Computed properties of YMn3Al4O12 (Im-3)

The starting structure is a calculated one from the Open Quantum Materials Database.

How was it computed?
Our DFT code relaxed the cell in HSE06, with our DFT code's soft PAW datasets, plane waves to 420 eV, Gaussian smearing of 0.02 eV, and energies, forces and stresses corrected to twice the k-points along each axis by r2SCAN's change. That geometry also served for vdW-DF-cx+U (VASP; U = 4 eV on Mn d). A copy was also relaxed with r2SCAN (our DFT code).

Computing times, on virtual CPUs of a shared AMD EPYC server
Method | k-points | One run
HSE06 (our DFT code) | 3×3×3 | 63 s on 2 CPUs
r2SCAN (our DFT code) | 5×5×5 | 54 s on 1 CPU
vdW-DF-cx+U (VASP) | 5×5×5 | not given
r2SCAN+rVV10 (our DFT code) | 5×5×5 | 40 s on 1 CPU
mTASK (VASP) | 5×5×5 | not given
DD-RSH-CAM (our DFT code) | 3×3×3 | 78 s on 2 CPUs
PBEsol+DMFT (w2dynamics) | 6×6×6 | not given
One run is the wall time to compute the 20-atom cell from scratch, at fixed geometry with those k-points, plus any analysis of its bands, orbitals and charges, which differs between methods. One run of DD-RSH-CAM (our DFT code) leaves out the run for its permittivity. Semilocal runs correct the energies, forces and stresses of HSE06 (our DFT code) for a coarse k-mesh, and a single run's time leaves them out. DMFT's k-points and times are for primitive cells, which can have fewer atoms, and one run covers its bands and all the iterations of its loop.

The formation energy's elemental references include antiferromagnetic fcc Mn. The HSE06 k-mesh is coarse, which can put its gap about 0.05 eV off. Bulk YMn3Al4O12 was computed with parallel spins. At its relaxed geometry under PBEsol, one antiparallel start ends about 25 meV per magnetic atom lower, so the moment, gap and stability given are not the ground state's.

Where are the atoms?
The crystal is cubic, Im-3 (No. 204), with a = 7.155 Å. Its sites are O 24g (0, 0.303, 0.180); Al 8c (1/4, 1/4, 1/4); Mn 6b (0, 0, 1/2); Y 2a (0, 0, 0).

What does the calculation predict?
Property | Method and value
Band gap (eV) | HSE06 gives 4.42, r2SCAN gives 2.69, vdW-DF-cx+U gives 2.68
Formation energy (eV/atom) | HSE06 gives −2.768, r2SCAN gives −2.944
Spin moment per atom (μB) | HSE06 gives 0.60, r2SCAN gives 0.60, vdW-DF-cx+U gives 0.60
Volume per atom (Å³) | HSE06 gives 9.16, r2SCAN gives 9.20
Bulk modulus (GPa) | HSE06 gives 233, r2SCAN gives 232

The hybrid DD-RSH-CAM in our DFT code disagrees on the band gap, giving 6.04 eV. Dynamical mean-field theory (PBEsol+DMFT in w2dynamics; U = 6.8 eV and J = 0.76 eV on Mn d; a static U of 8 eV on O p) describes the paramagnet at 600 K. Such results depend on U and J, and a gap is typically 0.6 eV off. The paramagnet is an insulator, whose states are 60% Mn d just below the gap and 68% just above. It has a gap of about 3.2 eV and unscreened d moments of up to 4.0 μB.

What is known of its stability?
At 0 K, PBEsol in our DFT code finds no imaginary vibration at the zone centre.